Monoclinic Ti2TaMoSe8 from first principles

Ti2TaMoSe8 was built from Ti2NbMoSe8 (Cm; itself made from MoSe2 by substitution) by replacing Nb by Ta.

Method
r2SCAN+rVV10: meta-GGA DFT, gave the structure
rVV10: plane-wave DFT, relaxed for itself

Computing times, on virtual CPUs of a shared AMD EPYC server
Method | k-points | One run
r2SCAN+rVV10 | 8×5×8 | 2.8 min on 12 CPUs
rVV10 | 8×5×8 | 2.2 min on 6 CPUs
HSE06 | 8×5×8 | 4.8 min on 16 CPUs
PBEsol+DMFT (w2dynamics) | 10×6×10 | not given
One run is the wall time to compute the 12-atom cell from scratch, at fixed geometry with those k-points, plus any analysis of its bands, orbitals and charges, which differs between methods. DMFT's k-points and times are for primitive cells, which can have fewer atoms, and one run covers its bands and all the iterations of its loop.

The density of states is a broadened average over interpolated bands, and can be 20% or more from the value at the Fermi level itself. The spins were started parallel, and another order may lie lower.

Properties
Method | Formation energy (eV/atom) | Spin moment per atom (μB) | Volume per atom (Å³) | Density of states within 0.4 eV of E_F (states/eV per atom)
r2SCAN+rVV10 | −0.963 | 0.09 | 21.96 | 0.45
rVV10 | −0.769 | 0.07 | 22.52 | 0.60

It has no band gap in r2SCAN+rVV10, and the states at the Fermi level are mainly Mo d, Se p and Ti d. Dynamical mean-field theory (PBEsol+DMFT in w2dynamics; U = 3.2 eV and J = 0.53 eV on Mo d; U = 3.7 eV and J = 0.57 eV on Ti d; a static U of 3 eV on Se p) describes the paramagnet at 600 K. Such results depend on U and J, and some true Mott insulators stay metals. The paramagnet is a Fermi liquid. It has a mass enhancement of 1.2 and no large unscreened d moment.

Structure
data_Ti2TaMoSe8
_symmetry_space_group_name_H-M 'Cm'
_symmetry_Int_Tables_number 8
_cell_length_a 26.48
_cell_length_b 3.418
_cell_length_c 5.977
_cell_angle_alpha 90
_cell_angle_beta 102.98
_cell_angle_gamma 90
loop_
_atom_site_label
_atom_site_fract_x
_atom_site_fract_y
_atom_site_fract_z
Ti1 0.125 0 0.8018
Ti2 0.875 0 0.1986
Se1 0.5605 0 0.8916
Se2 0.3118 0 0.9778
Se3 0.6894 0 0.0201
Se4 0.4383 0 0.104
Se5 0.0619 0 0.3983
Se6 0.8128 0 0.4836
Se7 0.1881 0 0.5238
Se8 0.9372 0 0.6071
Ta1 0.6249 0 0.2819
Mo1 0.3751 0 0.7113